Relaxed structures from a DFT study of Sn on Nb's site in LiNbO3 (R3c)

They can include metastable forms and reference structures, such as a clean host or a free molecule. Learned potentials proposed many of the starting structures, and made any amorphous part.

A periodic cell (Li16Nb15O48Sn, net moment 1 μB), relaxed in HSE06:
80
Lattice="-5.1376 -8.8986 0 -10.2753 0 0 -5.1376 -2.9662 -9.2559" pbc="T T T"
Nb -17.971 -10.37 -8.553
Nb -15.417 -5.976 -8.562
Nb -12.856 -10.384 -8.55
Nb -10.276 -5.904 -8.546
O -14.484 -10.596 -7.667
O -17.349 -8.857 -7.661
O -12.187 -8.891 -7.653
O -14.405 -7.271 -7.671
O -9.252 -7.222 -7.681
O -11.896 -6.171 -7.651
O -6.753 -6.15 -7.651
O -14.694 -4.453 -7.72
O -9.636 -4.405 -7.658
O -11.841 -2.782 -7.679
O -6.718 -2.827 -7.69
O -9.352 -10.557 -7.65
Li -10.229 -8.808 -7.101
Li -15.425 -8.914 -6.951
Li -12.793 -4.45 -6.935
Li -7.704 -4.464 -6.924
Sn -5.104 -3.062 -6.393
Nb -12.858 -7.434 -6.228
Nb -7.731 -7.417 -6.216
Nb -10.279 -2.961 -6.217
O -13.872 -8.735 -5.355
O -8.75 -8.747 -5.368
O -11.265 -4.289 -5.366
O -16.062 -10.341 -5.347
O -11.211 -7.707 -5.347
O -16.369 -7.632 -5.336
O -13.473 -5.938 -5.337
O -8.372 -5.918 -5.343
O -6.199 -4.355 -5.332
O -13.699 -3.211 -5.323
O -8.663 -3.166 -5.328
O -11.072 -10.375 -5.248
Li -12.877 -1.507 -4.689
Li -10.288 -5.889 -4.623
Li -5.155 -5.921 -4.649
Li -7.838 -1.477 -4.602
Nb -15.436 -8.881 -3.912
Nb -10.255 -8.837 -3.868
Nb -12.874 -4.389 -3.939
Nb -7.635 -4.43 -3.942
O -11.812 -5.739 -3.061
O -4.162 -1.318 -3.055
O -11.894 -9.075 -2.998
O -6.787 -9.106 -3.03
O -14.785 -7.377 -3.03
O -9.59 -7.359 -3.006
O -6.707 -5.761 -3.005
O -9.314 -4.666 -3.037
O -4.198 -4.672 -3.019
O -12.198 -2.917 -3.011
O -7.056 -2.9 -3.034
O -9.274 -1.292 -3.036
Li -10.252 -2.971 -2.367
Li -12.832 -7.365 -2.34
Li -7.688 -7.39 -2.289
Li -5.13 -2.964 -2.316
Nb -10.279 -5.886 -1.634
Nb -5.147 -5.921 -1.599
Nb -7.711 -1.469 -1.6
Nb -2.563 -1.479 -1.604
O -13.485 -8.851 -0.718
O -8.353 -8.853 -0.733
O -11.289 -7.204 -0.734
O -6.148 -7.243 -0.728
O -13.791 -6.139 -0.706
O -8.657 -6.141 -0.702
O -10.922 -4.38 -0.729
O -5.774 -4.403 -0.718
O -8.708 -2.795 -0.74
O -3.583 -2.785 -0.732
O -11.222 -1.688 -0.708
O -6.081 -1.686 -0.701
Li -15.424 -8.892 -0.083
Li -10.286 -8.863 -0.023
Li -7.698 -4.453 -0.033
Li -2.587 -4.441 -0.019

A periodic cell (Li16Nb15O48Sn, charge -2, net moment 1 μB), relaxed in HSE06:
80
Lattice="-5.1376 -8.8986 0 -10.2753 0 0 -5.1376 -2.9662 -9.2559" pbc="T T T"
Nb -17.968 -10.366 -8.552
Nb -12.854 -10.406 -8.6
Nb -10.26 -5.968 -8.584
Nb -15.417 -5.945 -8.554
O -14.497 -10.581 -7.655
O -9.337 -10.558 -7.672
O -17.329 -8.857 -7.665
O -14.431 -7.251 -7.668
O -9.275 -7.265 -7.656
O -6.778 -6.153 -7.681
O -14.753 -4.43 -7.674
O -11.85 -2.785 -7.676
O -6.728 -2.815 -7.674
O -12.261 -8.871 -7.634
O -11.922 -6.132 -7.644
O -9.672 -4.426 -7.616
Li -15.397 -8.906 -6.951
Li -10.317 -8.92 -6.937
Li -7.701 -4.473 -6.94
Li -12.83 -4.427 -6.934
Nb -12.803 -7.395 -6.272
Nb -10.234 -2.978 -6.263
Sn -5.146 -2.969 -6.309
Nb -7.729 -7.42 -6.218
O -8.371 -5.913 -5.356
O -16.05 -10.34 -5.338
O -10.948 -10.249 -5.319
O -13.863 -8.674 -5.309
O -8.687 -8.745 -5.338
O -16.362 -7.62 -5.344
O -11.205 -7.599 -5.347
O -13.502 -5.9 -5.327
O -6.205 -4.363 -5.318
O -11.257 -4.237 -5.311
O -13.693 -3.185 -5.32
O -8.628 -3.152 -5.334
Li -12.831 -10.348 -4.679
Li -15.426 -5.935 -4.666
Li -12.833 -1.516 -4.671
Li -10.279 -5.913 -4.612
Nb -15.398 -8.932 -3.964
Nb -12.882 -4.43 -3.992
Nb -10.311 -8.954 -3.937
Nb -7.637 -4.436 -3.937
O -9.652 -7.389 -3.052
O -9.327 -4.673 -3.06
O -11.933 -9.098 -3.008
O -6.779 -9.107 -3.018
O -14.818 -7.398 -2.987
O -6.722 -5.775 -3.005
O -11.838 -5.75 -3.05
O -4.22 -4.653 -3
O -12.24 -2.94 -2.969
O -7.055 -2.927 -3.007
O -9.273 -1.327 -3.028
O -4.157 -1.315 -3.013
Li -12.844 -7.389 -2.351
Li -10.28 -3.012 -2.359
Li -7.733 -7.422 -2.337
Li -5.121 -2.969 -2.3
Nb -10.286 -5.936 -1.674
Nb -2.523 -1.476 -1.651
Nb -5.112 -5.936 -1.645
Nb -7.72 -1.476 -1.595
O -13.498 -8.863 -0.71
O -8.351 -8.854 -0.708
O -11.289 -7.236 -0.74
O -6.146 -7.201 -0.67
O -8.661 -6.153 -0.74
O -13.766 -6.139 -0.718
O -10.896 -4.407 -0.744
O -5.779 -4.407 -0.696
O -8.701 -2.805 -0.719
O -3.586 -2.739 -0.672
O -11.194 -1.687 -0.711
O -6.089 -1.682 -0.709
Li -10.271 -8.893 -0.027
Li -5.151 -8.879 -0.031
Li -7.705 -4.476 -0.03
Li -12.83 -4.431 -0.041

A periodic cell (Li16Nb15O48Sn, charge +3), relaxed in DD-RSH-CAM:
80
Lattice="-5.1376 -8.8986 0 -10.2753 0 0 -5.1376 -2.9662 -9.2559" pbc="T T T"
Li -12.778 -7.474 -9.254
Nb -17.618 -10.336 -8.823
Nb -15.325 -5.968 -8.644
Nb -10.298 -5.885 -8.576
Nb -12.84 -10.386 -8.536
O -14.699 -4.399 -7.781
O -14.436 -10.646 -7.657
O -17.381 -8.873 -7.717
O -12.289 -8.842 -7.684
O -9.21 -7.165 -7.7
O -9.678 -4.377 -7.697
O -11.874 -2.743 -7.65
O -14.425 -7.211 -7.637
O -11.848 -6.226 -7.629
O -6.726 -6.072 -7.633
O -6.578 -2.738 -7.62
Li -10.545 -8.354 -7.186
Li -7.796 -4.334 -7.009
Li -15.412 -8.958 -6.911
Li -12.767 -4.427 -6.946
O -9.471 -9.666 -6.36
Nb -7.594 -7.234 -6.416
Sn -5.144 -3.296 -6.296
Nb -12.902 -7.445 -6.188
Nb -10.3 -3.005 -6.215
O -10.487 -10.25 -5.58
O -8.724 -8.929 -5.446
O -16.413 -7.707 -5.367
O -11.226 -7.721 -5.35
O -11.27 -4.307 -5.355
O -13.711 -3.296 -5.351
O -8.65 -3.253 -5.363
O -16.013 -10.381 -5.323
O -13.888 -8.745 -5.327
O -13.486 -5.959 -5.296
O -8.38 -6.014 -5.316
O -6.216 -4.509 -5.268
Li -10.318 -5.958 -4.77
Li -12.808 -1.641 -4.653
Li -15.415 -6.028 -4.554
Li -8.033 -1.54 -4.541
Nb -15.497 -8.901 -3.917
Nb -7.625 -4.455 -3.933
Nb -12.882 -4.45 -3.92
Nb -10.316 -8.839 -3.81
O -14.862 -7.381 -3.054
O -7.099 -2.909 -3.085
O -11.951 -9.114 -3.03
O -6.82 -9.143 -3.039
O -9.601 -7.376 -3.042
O -11.81 -5.758 -3.018
O -4.181 -4.727 -2.981
O -9.351 -4.638 -3.022
O -12.256 -2.929 -3.048
O -9.29 -1.271 -3.006
O -4.201 -1.278 -3
O -6.742 -5.74 -2.932
Li -12.918 -7.353 -2.61
Li -10.335 -2.874 -2.458
Li -7.687 -7.436 -2.273
Li -5.132 -2.985 -2.323
Nb -10.156 -5.77 -1.737
Nb -5.159 -5.96 -1.573
Nb -7.738 -1.457 -1.595
Nb -2.587 -1.504 -1.612
O -11.228 -1.77 -0.758
O -8.269 -8.882 -0.688
O -11.124 -7.304 -0.748
O -6.129 -7.265 -0.688
O -13.796 -6.262 -0.656
O -8.651 -6.177 -0.727
O -10.904 -4.442 -0.677
O -5.737 -4.449 -0.68
O -8.709 -2.817 -0.73
O -3.612 -2.784 -0.747
O -6.115 -1.722 -0.726
O -13.471 -8.881 -0.645
Li -10.363 -0.098 -0.226
Li -2.675 -4.46 -0.137
Li -4.974 -0.077 -0.007

A periodic cell (Li16Nb15O48Sn, charge +2, net moment 1 μB), relaxed in DD-RSH-CAM:
80
Lattice="-5.1376 -8.8986 0 -10.2753 0 0 -5.1376 -2.9662 -9.2559" pbc="T T T"
Li -7.709 -7.396 -9.233
Li -12.814 -7.336 -9.245
Nb -17.609 -10.322 -8.755
Nb -12.908 -10.305 -8.552
Nb -10.266 -5.97 -8.539
Nb -15.448 -5.917 -8.527
O -14.478 -10.582 -7.651
O -17.309 -8.866 -7.675
O -11.917 -6.189 -7.68
O -6.795 -6.168 -7.674
O -6.85 -2.858 -7.749
O -11.748 -2.789 -7.721
O -12.254 -8.862 -7.612
O -14.421 -7.172 -7.628
O -9.272 -7.249 -7.638
O -14.882 -4.356 -7.616
O -9.695 -4.441 -7.648
O -9.016 -10.69 -7.278
Li -12.796 -4.475 -7.169
Li -7.893 -4.577 -7.006
Li -15.39 -8.862 -6.879
Li -10.388 -8.738 -6.769
Sn -5.539 -3.035 -6.329
Nb -12.869 -7.351 -6.215
Nb -7.711 -7.426 -6.207
Nb -10.287 -2.966 -6.205
O -13.777 -2.376 -6.188
O -13.463 -5.768 -5.353
O -8.659 -3.229 -5.358
O -15.991 -10.328 -5.334
O -11 -10.287 -5.332
O -8.744 -8.694 -5.341
O -13.873 -8.633 -5.326
O -16.376 -7.651 -5.317
O -11.263 -7.596 -5.327
O -8.343 -5.921 -5.338
O -11.389 -4.2 -5.326
O -6.161 -4.444 -5.192
Li -10.189 -6.001 -4.715
Li -12.873 -10.342 -4.613
Li -7.585 -10.206 -4.568
Li -15.38 -5.963 -4.602
Nb -10.306 -8.95 -3.912
Nb -15.4 -8.889 -3.903
Nb -7.627 -4.48 -3.901
Nb -12.762 -4.601 -3.807
O -9.394 -4.697 -3.06
O -12.285 -2.952 -3.105
O -4.138 -1.333 -3.055
O -6.759 -9.15 -3.045
O -11.913 -9.139 -2.988
O -14.799 -7.362 -3.009
O -9.667 -7.404 -3.047
O -4.171 -4.69 -3.038
O -7.134 -2.967 -2.987
O -9.255 -1.264 -3.006
O -11.858 -5.863 -2.911
O -6.74 -5.771 -2.926
Li -12.887 -7.515 -2.412
Li -7.713 -7.501 -2.388
Li -10.289 -2.888 -2.357
Li -5.138 -3.01 -2.307
Nb -10.119 -5.837 -1.694
Nb -7.7 -1.48 -1.565
Nb -2.605 -1.498 -1.614
Nb -5.127 -5.973 -1.549
O -8.316 -8.864 -0.764
O -11.237 -1.775 -0.766
O -13.438 -8.849 -0.65
O -11.111 -7.288 -0.729
O -8.571 -6.136 -0.722
O -10.856 -4.468 -0.699
O -5.726 -4.437 -0.705
O -3.591 -2.785 -0.705
O -8.735 -2.739 -0.669
O -6.085 -1.742 -0.706
O -6.081 -7.254 -0.642
O -13.762 -6.221 -0.638
Li -10.317 -0.101 -0.239
Li -5.036 -0.127 -0.011

A periodic cell (Li16Nb15O48Sn, charge +1), relaxed in DD-RSH-CAM:
80
Lattice="-5.1376 -8.8986 0 -10.2753 0 0 -5.1376 -2.9662 -9.2559" pbc="T T T"
Li -12.826 -7.35 -9.251
Li -7.711 -7.404 -9.246
Nb -17.708 -10.336 -8.671
Nb -15.452 -5.948 -8.551
Nb -12.877 -10.318 -8.54
Nb -10.27 -5.952 -8.528
O -17.302 -8.857 -7.662
O -11.918 -6.158 -7.675
O -6.803 -6.18 -7.686
O -14.896 -4.406 -7.68
O -11.712 -2.786 -7.729
O -6.773 -2.819 -7.723
O -14.448 -10.589 -7.642
O -12.236 -8.851 -7.622
O -14.415 -7.202 -7.649
O -9.279 -7.248 -7.645
O -9.662 -4.441 -7.64
O -9.027 -10.701 -7.289
Li -12.895 -4.352 -7.071
Li -7.81 -4.542 -6.972
Li -15.381 -8.868 -6.899
Li -10.305 -8.833 -6.794
Sn -5.397 -2.992 -6.331
Nb -7.715 -7.417 -6.211
Nb -12.858 -7.347 -6.227
Nb -10.282 -2.973 -6.204
O -13.721 -2.558 -6.095
O -15.989 -10.33 -5.35
O -13.479 -5.755 -5.369
O -11.005 -10.254 -5.313
O -8.749 -8.665 -5.33
O -13.87 -8.623 -5.334
O -16.375 -7.639 -5.32
O -11.267 -7.575 -5.322
O -8.337 -5.907 -5.345
O -11.351 -4.222 -5.313
O -8.662 -3.211 -5.34
O -6.174 -4.387 -5.238
Li -7.679 -10.287 -4.7
Li -10.182 -5.988 -4.682
Li -12.879 -10.341 -4.632
Li -15.408 -5.938 -4.625
Nb -10.334 -8.965 -3.925
Nb -15.418 -8.892 -3.908
Nb -7.634 -4.459 -3.919
Nb -12.775 -4.598 -3.825
O -6.774 -9.147 -3.056
O -9.375 -4.717 -3.054
O -12.3 -2.952 -3.121
O -11.929 -9.129 -2.979
O -14.804 -7.369 -3.01
O -9.689 -7.397 -3.036
O -6.731 -5.762 -2.952
O -4.184 -4.688 -3.042
O -7.122 -2.955 -2.994
O -9.267 -1.27 -3.02
O -4.159 -1.326 -3.046
O -11.879 -5.854 -2.927
Li -7.723 -7.485 -2.392
Li -10.292 -2.93 -2.359
Li -12.887 -7.509 -2.347
Li -5.146 -3.003 -2.298
Nb -10.145 -5.891 -1.677
Nb -5.148 -5.965 -1.561
Nb -7.712 -1.485 -1.566
Nb -2.611 -1.493 -1.624
O -11.246 -1.781 -0.785
O -13.457 -8.868 -0.66
O -8.315 -8.867 -0.75
O -11.189 -7.262 -0.709
O -6.106 -7.256 -0.669
O -8.588 -6.149 -0.71
O -10.878 -4.469 -0.732
O -5.739 -4.435 -0.706
O -8.739 -2.773 -0.704
O -3.599 -2.786 -0.719
O -6.091 -1.738 -0.704
O -13.799 -6.22 -0.628
Li -10.321 -0.116 -0.159
Li -5.081 -0.078 -0.015

A periodic cell (Li16Nb15O48Sn, charge -1), relaxed in DD-RSH-CAM:
80
Lattice="-5.1376 -8.8986 0 -10.2753 0 0 -5.1376 -2.9662 -9.2559" pbc="T T T"
Nb -17.97 -10.372 -8.553
Nb -12.861 -10.366 -8.554
Nb -15.416 -5.951 -8.553
Nb -10.277 -5.93 -8.528
O -14.475 -10.607 -7.669
O -9.32 -10.58 -7.665
O -17.359 -8.859 -7.669
O -12.241 -8.862 -7.671
O -14.412 -7.234 -7.664
O -9.28 -7.229 -7.653
O -11.902 -6.154 -7.656
O -6.761 -6.173 -7.677
O -14.783 -4.432 -7.676
O -9.653 -4.419 -7.654
O -11.829 -2.764 -7.674
O -6.724 -2.778 -7.676
Li -15.416 -8.901 -6.964
Li -10.297 -8.91 -6.923
Li -7.681 -4.464 -6.938
Li -12.846 -4.415 -6.938
Sn -5.141 -2.967 -6.312
Nb -12.847 -7.403 -6.217
Nb -7.72 -7.418 -6.216
Nb -10.271 -2.972 -6.216
O -8.345 -5.919 -5.353
O -11.256 -4.267 -5.353
O -16.031 -10.346 -5.347
O -10.92 -10.254 -5.311
O -13.858 -8.709 -5.348
O -8.697 -8.719 -5.342
O -16.365 -7.644 -5.34
O -11.237 -7.616 -5.346
O -13.483 -5.914 -5.336
O -6.218 -4.332 -5.316
O -13.694 -3.217 -5.317
O -8.659 -3.169 -5.333
Li -12.825 -10.369 -4.676
Li -5.163 -5.914 -4.671
Li -12.852 -1.506 -4.691
Li -10.278 -5.933 -4.616
Nb -10.309 -8.961 -3.936
Nb -15.415 -8.896 -3.912
Nb -12.885 -4.388 -3.938
Nb -7.638 -4.44 -3.937
O -9.679 -7.391 -3.052
O -11.835 -5.717 -3.051
O -9.311 -4.693 -3.056
O -11.915 -9.119 -3.002
O -6.759 -9.127 -3.028
O -14.797 -7.386 -3.027
O -6.699 -5.755 -3.003
O -4.198 -4.675 -3.013
O -12.219 -2.926 -3.002
O -7.087 -2.93 -3.008
O -9.274 -1.289 -3.026
O -4.137 -1.3 -3.01
Li -12.827 -7.378 -2.356
Li -7.747 -7.409 -2.354
Li -10.26 -3.003 -2.347
Li -5.139 -2.968 -2.308
Nb -10.278 -5.935 -1.673
Nb -5.151 -5.935 -1.597
Nb -7.711 -1.473 -1.595
Nb -2.569 -1.482 -1.597
O -13.469 -8.867 -0.706
O -8.328 -8.869 -0.72
O -11.299 -7.207 -0.742
O -6.143 -7.231 -0.714
O -13.798 -6.157 -0.717
O -8.663 -6.182 -0.738
O -10.866 -4.41 -0.742
O -5.756 -4.416 -0.71
O -8.714 -2.775 -0.721
O -3.583 -2.776 -0.712
O -11.229 -1.705 -0.708
O -6.092 -1.71 -0.704
Li -10.288 -8.875 -0.03
Li -5.153 -8.905 -0.032
Li -12.825 -4.453 -0.039
Li -7.721 -4.458 -0.047

A periodic cell (Li16Nb15O48Sn, net moment 1 μB), relaxed in DD-RSH-CAM:
80
Lattice="-5.1376 -8.8986 0 -10.2753 0 0 -5.1376 -2.9662 -9.2559" pbc="T T T"
Nb -17.971 -10.373 -8.552
Nb -12.857 -10.385 -8.553
Nb -15.415 -5.977 -8.558
Nb -10.276 -5.903 -8.547
O -14.468 -10.612 -7.664
O -17.373 -8.864 -7.658
O -14.397 -7.253 -7.671
O -9.245 -7.206 -7.681
O -14.716 -4.457 -7.713
O -9.659 -4.409 -7.655
O -11.834 -2.763 -7.676
O -6.708 -2.807 -7.687
O -9.339 -10.577 -7.642
O -12.205 -8.898 -7.649
O -11.88 -6.189 -7.649
O -6.739 -6.167 -7.648
Li -10.224 -8.805 -7.12
Li -15.426 -8.915 -6.955
Li -12.792 -4.453 -6.938
Li -7.703 -4.464 -6.927
Sn -5.106 -3.069 -6.403
Nb -12.858 -7.431 -6.226
Nb -7.733 -7.417 -6.217
Nb -10.279 -2.961 -6.219
O -13.875 -8.719 -5.355
O -8.762 -8.728 -5.366
O -11.272 -4.266 -5.365
O -16.041 -10.346 -5.345
O -16.385 -7.652 -5.332
O -11.224 -7.725 -5.343
O -13.451 -5.941 -5.337
O -8.355 -5.922 -5.342
O -6.205 -4.334 -5.329
O -13.725 -3.228 -5.319
O -8.672 -3.18 -5.327
O -11.052 -10.4 -5.245
Li -5.159 -5.918 -4.657
Li -12.884 -1.513 -4.699
Li -10.287 -5.873 -4.625
Li -7.838 -1.478 -4.607
Nb -15.434 -8.88 -3.911
Nb -10.257 -8.828 -3.86
Nb -12.877 -4.392 -3.94
Nb -7.634 -4.428 -3.939
O -11.803 -5.716 -3.059
O -4.155 -1.295 -3.056
O -11.877 -9.089 -2.991
O -6.772 -9.123 -3.026
O -14.806 -7.379 -3.031
O -9.61 -7.357 -3.001
O -6.697 -5.738 -3.003
O -9.3 -4.68 -3.035
O -4.186 -4.688 -3.017
O -12.223 -2.921 -3.012
O -7.074 -2.901 -3.035
O -9.261 -1.275 -3.042
Li -10.251 -2.969 -2.377
Li -12.829 -7.362 -2.344
Li -7.686 -7.386 -2.293
Li -5.129 -2.96 -2.32
Nb -10.277 -5.884 -1.636
Nb -5.146 -5.922 -1.597
Nb -7.713 -1.468 -1.594
Nb -2.562 -1.479 -1.599
O -13.466 -8.856 -0.715
O -8.331 -8.856 -0.732
O -11.296 -7.181 -0.732
O -6.156 -7.224 -0.727
O -13.805 -6.158 -0.704
O -8.67 -6.155 -0.7
O -10.898 -4.379 -0.722
O -5.753 -4.409 -0.714
O -8.715 -2.776 -0.741
O -3.592 -2.764 -0.731
O -11.236 -1.704 -0.707
O -6.095 -1.704 -0.699
Li -15.425 -8.893 -0.098
Li -10.285 -8.861 -0.027
Li -7.697 -4.452 -0.04
Li -2.591 -4.443 -0.023

A periodic cell (Li16Nb15O48Sn, charge -2, net moment 1 μB), relaxed in DD-RSH-CAM:
80
Lattice="-5.1376 -8.8986 0 -10.2753 0 0 -5.1376 -2.9662 -9.2559" pbc="T T T"
Nb -17.968 -10.365 -8.551
Nb -12.851 -10.405 -8.596
Nb -10.257 -5.97 -8.589
Nb -15.42 -5.947 -8.553
O -14.484 -10.599 -7.655
O -9.326 -10.58 -7.667
O -17.35 -8.862 -7.664
O -14.427 -7.23 -7.665
O -9.266 -7.243 -7.653
O -6.765 -6.168 -7.677
O -14.778 -4.43 -7.668
O -11.845 -2.765 -7.671
O -6.715 -2.795 -7.668
O -12.281 -8.873 -7.63
O -11.908 -6.152 -7.64
O -9.696 -4.428 -7.61
Li -15.395 -8.908 -6.956
Li -10.317 -8.924 -6.938
Li -7.7 -4.472 -6.94
Li -12.831 -4.427 -6.935
Nb -12.805 -7.398 -6.272
Nb -10.231 -2.979 -6.263
Sn -5.147 -2.967 -6.317
Nb -7.728 -7.422 -6.219
O -8.35 -5.918 -5.352
O -16.031 -10.341 -5.338
O -10.924 -10.259 -5.318
O -13.871 -8.655 -5.304
O -8.694 -8.726 -5.337
O -16.376 -7.634 -5.341
O -11.219 -7.616 -5.345
O -13.48 -5.899 -5.328
O -6.207 -4.335 -5.317
O -11.265 -4.216 -5.306
O -13.718 -3.201 -5.317
O -8.64 -3.168 -5.335
Li -12.823 -10.347 -4.691
Li -15.427 -5.93 -4.678
Li -12.835 -1.524 -4.682
Li -10.278 -5.912 -4.613
Nb -15.394 -8.933 -3.968
Nb -12.887 -4.428 -3.992
Nb -10.311 -8.963 -3.94
Nb -7.633 -4.429 -3.94
O -9.675 -7.392 -3.053
O -11.829 -5.73 -3.051
O -9.313 -4.69 -3.061
O -11.919 -9.116 -3.006
O -6.766 -9.127 -3.018
O -14.842 -7.401 -2.983
O -6.715 -5.752 -3.001
O -4.21 -4.672 -2.996
O -12.265 -2.942 -2.964
O -7.075 -2.93 -3.004
O -9.265 -1.306 -3.028
O -4.151 -1.295 -3.008
Li -12.842 -7.388 -2.36
Li -10.281 -3.015 -2.368
Li -7.734 -7.421 -2.346
Li -5.118 -2.971 -2.303
Nb -10.287 -5.934 -1.676
Nb -2.522 -1.481 -1.651
Nb -5.108 -5.935 -1.645
Nb -7.72 -1.476 -1.595
O -13.478 -8.867 -0.709
O -8.327 -8.852 -0.708
O -11.298 -7.218 -0.738
O -6.156 -7.178 -0.664
O -13.778 -6.159 -0.717
O -8.674 -6.17 -0.738
O -10.876 -4.408 -0.742
O -5.757 -4.406 -0.694
O -8.711 -2.784 -0.717
O -3.595 -2.716 -0.666
O -11.207 -1.703 -0.709
O -6.106 -1.697 -0.705
Li -10.267 -8.895 -0.033
Li -5.151 -8.877 -0.04
Li -7.703 -4.477 -0.036
Li -12.83 -4.431 -0.047
